Dy3Ni2Cd9 (Immm)

The starting structure is that of Lu3Pd2Ga9 (Immm), with Lu replaced by Dy, Pd replaced by Ni, and Ga replaced by Cd.

VASP relaxed the atoms and the lattice in PBE, with PBE PAW potentials (Ni_pv, Cd, Dy_3), a 520 eV cutoff, Gaussian smearing of 0.1 eV and 6×6×6 k-points along the computed cell's own vectors. The spins are collinear and spin–orbit coupling is left out, so no moment has an orbital part. An atom's moment is the part within a sphere round it, so the atoms' moments needn't add up to the cell's.

Computing times, on virtual CPUs of a shared server
Method | k-points | Work | Runs | Total CPU time
PBE (VASP) | 6×6×6 | 1 cell of 14 atoms, relaxed | 7 | 20 h
A total includes any relaxation, mostly from another method's geometry, and further runs for band edges, spin states, other properties or references, whose cells and meshes can differ.

The 4f electrons of Dy are frozen in the core, as in Dy³⁺, so no computed moment includes theirs. By Hund's rules the free ion has 10 μB, from spin and orbit together, and a crystal's field can lower that. The PBE formation energy is against the pure elements, each relaxed by the same method, and has no fitted corrections. In a test on known compounds, such values lay typically 0.05 eV per atom from measured enthalpies, and over 0.18 in one case of ten. It doesn't show whether the crystal is stable against other compounds.

The crystal is orthorhombic (Immm). Its 14-atom cell in fractional coordinates:
a, b, c = 4.828, 8.374, 8.374 Å; α, β, γ = 86.23°, 73.25°, 106.75°
Ni 0.1344 0.1344 0.8656
Ni 0.8656 0.8656 0.1344
Cd 0.2779 0.6415 0.0857
Cd 0.7221 0.3585 0.9143
Cd 0.7221 0.0857 0.6415
Cd 0.2779 0.9143 0.3585
Cd 0.3626 0.4931 0.7678
Cd 0.6374 0.5069 0.2322
Cd 0.6374 0.7678 0.4931
Cd 0.3626 0.2322 0.5069
Cd 0.5 0 0
Dy 0 0.5 0.5
Dy 0 0.1976 0.1976
Dy 0 0.8024 0.8024

Spin moments in μB, without the 4f electrons of Dy, in the same order of atoms:
PBE: 0.00 0.00 0.00 0.00 0.00 0.00 0.00 0.00 0.00 0.00 0.00 0.00 0.00 0.00

Net spin moment of the 14-atom cell, without the 4f electrons of Dy: PBE gives 0.00 μB
Formation energy: PBE gives −0.199 eV/atom
Volume: PBE gives 21.88 Å³ per atom

In PBE the state given has no atom with a moment of 0.1 μB or more, and no gap or one of under 0.1 eV. Its spins started with sizes of 1.5 μB on Ni. The crystal was first relaxed from a start with parallel spins, and two other patterns of signs were then tried at that geometry. Both ended with much the same moments as the first. An order that wasn't tried may lie lower. The relaxation kept the symmetry of the atoms and their starting spins. Any distortions of under 0.02 Å were then averaged out.